Tetragonal FePt4Zn from first principles

The starting structure is a calculated one from the Alexandria database (agm005862517).

How was it computed?
We optimised the atoms and lattice with plane-wave PBEsol in VASP, keeping the symmetry. We then ran the hybrid HSE06 (our DFT code) on the result.

Computing times, on virtual CPUs of a shared AMD EPYC server
Method | k-points | One run
PBEsol (VASP) | 15×15×4 | not given
SCAN+rVV10 (VASP) | 15×15×4 | not given
r2SCAN (our DFT code) | 15×15×4 | 58 s on 1 CPU
HSE06 (our DFT code) | 12×12×3 | 58 s on 8 CPUs
PBEsol+DMFT (w2dynamics) | 18×18×4 | not given
One run is the wall time to compute the 6-atom cell from scratch, at fixed geometry with those k-points, plus any analysis of its bands, orbitals and charges, which differs between methods. DMFT's k-points and times are for primitive cells, which can have fewer atoms, and one run covers its bands and all the iterations of its loop.

The anisotropy is the energy with the spins across an axis, as a mean over such directions, less that with them along it. Here that axis is the crystal's main axis of symmetry. It is the spin-orbit part alone, with no dipolar or shape energy, for a perfectly ordered crystal at 0 K, from the magnetic force theorem on a finer k-mesh than the one listed (in the first method, 24×24×6). In tests on 17 metals, PBEsol gave the measured sign for 16, but came within a factor of two for only 10. HSE06 tends to make a metal's bands too wide and its moments too large, so a GGA is often nearer to measurement. Bulk FePt4Zn was computed with parallel spins. At its relaxed geometry under PBEsol, the lower of two antiparallel starts ends about 15 meV per magnetic atom higher, and no other order was tried.

What does the calculation predict?
Formation energy (eV/atom): PBEsol gives −0.285
Spin moment per atom (μB): PBEsol gives 0.59, HSE06 gives 0.68
Volume per atom (Å³): PBEsol gives 14.13
Magnetocrystalline anisotropy (positive for an easy axis), in meV/atom: PBEsol gives 0.604

It has no band gap in PBEsol, and the states at the Fermi level are mainly Pt d and Fe d. It has none in HSE06 either. r2SCAN in our DFT code disagrees on the magnetocrystalline anisotropy (positive for an easy axis), giving 0.200 meV/atom. SCAN+rVV10 in the program VASP disagrees on the formation energy, giving −0.410 eV/atom. Dynamical mean-field theory (PBEsol+DMFT in w2dynamics; U = 6.6 eV and J = 0.82 eV on Fe d) describes the paramagnet at 600 K. Such results depend on U and J. The paramagnet is a bad metal, in which d electrons of Fe scatter too strongly to form quasiparticles, so it has no mass enhancement. It has unscreened d moments of up to 2.6 μB.

What is known of its stability?
At 0 K, PBEsol finds no imaginary vibration at the zone centre.

Where are the atoms?
The crystal is tetragonal (P4/mmm). Its primitive cell in fractional coordinates:
a, b, c = 2.745, 2.745, 11.251 Å; α, β, γ = 90°, 90°, 90°
Fe 0 0 0
Zn 0.5 0.5 0.5
Pt 0 0 0.3393
Pt 0 0 0.6607
Pt 0.5 0.5 0.1566
Pt 0.5 0.5 0.8434